Relaxed structures: Cs2TeCl4Br2

Films of Cs2TeCl4Br2 were cut with (100) or (101) faces. Each has the bulk's composition, and bare surfaces. Indices refer to the conventional cell of the ordered crystal (I4/mmm). On the cubic axes of the simpler crystal in which Cl and Br aren't told apart, (100) is of the type {110} and (101) is of the type {111}. The in-plane lattice was held at the bulk's, and all atoms relaxed.

Cs2TeCl4Br2 (I4/mmm), relaxed in rev-vdW-DF2 (CP2K):
{"group": "I4/mmm", "cell": {"a": 7.617, "c": 10.439}, "sites": [["Br", "4e", 0, 0, 0.264], ["Cl", "8h", 0.2413, 0.2413, 0], ["Cs", "4d", 0, 0.5, 0.25], ["Te", "2a", 0, 0, 0]]}

The (100) surface of Cs2TeCl4Br2 (I4/mmm), 11.3 Å film, relaxed in rev-vdW-DF2 (CP2K):
27
Lattice="7.6165 0 0 0 10.4404 0 0 0 24.1526" pbc="T T F"
Cl 1.894 5.22 6.458
Cl 5.722 5.22 6.458
Br 3.808 2.453 8.221
Te 3.808 5.22 8.157
Br 3.808 7.987 8.221
Cs 0 2.758 8.366
Cs 0 7.682 8.366
Cl 1.995 5.22 10.089
Cl 5.621 5.22 10.089
Cl 1.827 0 10.228
Cl 5.79 0 10.228
Te 0 0 12.076
Cs 3.808 2.667 12.076
Br 0 2.757 12.076
Br 0 7.683 12.076
Cs 3.808 7.774 12.076
Cl 1.827 0 13.925
Cl 5.79 0 13.925
Cl 1.995 5.22 14.064
Cl 5.621 5.22 14.064
Cs 0 2.758 15.786
Cs 0 7.682 15.786
Br 3.808 2.453 15.932
Br 3.808 7.987 15.932
Te 3.808 5.22 15.996
Cl 1.894 5.22 17.694
Cl 5.722 5.22 17.694

The (101) surface of Cs2TeCl4Br2 (I4/mmm), 12.2 Å film, relaxed in HSE06 (our DFT code):
18
Lattice="7.7031 -0.006 0 -3.7716 6.7166 0 0 0 22.2858" pbc="T T F"
Br 1.934 3.374 6.318
Cl 3.821 0.156 6.58
Cl 5.664 3.302 6.58
Cs 7.649 0.026 6.683
Te 3.79 2.287 7.941
Cl 1.933 1.296 9.408
Cl 3.746 4.391 9.408
Br 5.633 1.207 9.625
Cs -0.05 4.536 9.581
Cs 3.641 2.374 12.705
Br -2.043 5.704 12.66
Cl -0.155 2.52 12.878
Cl 1.658 5.614 12.878
Te -0.199 4.624 14.344
Cs 7.417 0.162 15.603
Cl 3.542 0.038 15.706
Cl 5.63 3.603 15.706
Br 1.656 3.537 15.968

The (101) surface of Cs2TeCl4Br2 (I4/mmm), 12.2 Å film, relaxed in PBEsol (our DFT code):
18
Lattice="7.4673 0 0 -3.6511 6.5138 0 0 0 22.2858" pbc="T T F"
Br 1.809 3.315 6.431
Cl 3.697 0.083 6.672
Cl 5.551 3.248 6.672
Cs 7.42 0.027 6.787
Te 3.677 2.221 8.037
Cl 1.832 1.228 9.517
Cl 3.641 4.315 9.517
Cs -0.05 4.404 9.621
Br 5.523 1.139 9.709
Br -2.037 5.568 12.577
Cs 3.536 2.303 12.665
Cl -0.155 2.392 12.769
Cl 1.654 5.479 12.769
Te -0.191 4.487 14.248
Cs 7.184 0.166 15.499
Cl 3.44 0.11 15.614
Cl 5.402 3.459 15.614
Br 1.677 3.392 15.855

The (101) surface of Cs2TeCl4Br2 (I4/mmm), 12.2 Å film, relaxed in r2SCAN (our DFT code):
18
Lattice="7.5754 0.0006 0 -3.7034 6.6085 0 0 0 22.2858" pbc="T T F"
Br 1.851 3.354 6.381
Cl 3.747 0.112 6.618
Cl 5.607 3.286 6.618
Cs 7.535 0.024 6.698
Te 3.731 2.253 7.997
Cl 1.878 1.251 9.481
Cl 3.699 4.359 9.481
Cs -0.051 4.469 9.604
Br 5.594 1.162 9.668
Br -2.057 5.644 12.618
Cs 3.588 2.336 12.682
Cl -0.162 2.447 12.805
Cl 1.659 5.554 12.805
Te -0.194 4.553 14.289
Cs 7.281 0.173 15.588
Cl 3.493 0.085 15.668
Cl 5.506 3.52 15.668
Br 1.686 3.451 15.905

The (101) surface of Cs2TeCl4Br2 (I4/mmm), 12.2 Å film, relaxed in rev-vdW-DF2 (CP2K):
18
Lattice="7.5003 0.0195 0 -3.6502 6.5522 0 0 0 22.2858" pbc="T T F"
Br 1.82 3.348 6.367
Cl 3.734 0.054 6.622
Cl 5.628 3.288 6.622
Cs 7.489 0.026 6.667
Te 3.72 2.234 8.016
Cl 1.84 1.22 9.522
Cl 3.685 4.37 9.522
Cs -0.033 4.433 9.625
Br 5.604 1.13 9.714
Br -2.086 5.635 12.572
Cs 3.552 2.333 12.661
Cl -0.166 2.395 12.764
Cl 1.679 5.546 12.764
Te -0.201 4.532 14.269
Cs 7.18 0.207 15.619
Cl 3.436 0.159 15.664
Cl 5.391 3.497 15.664
Br 1.699 3.418 15.919
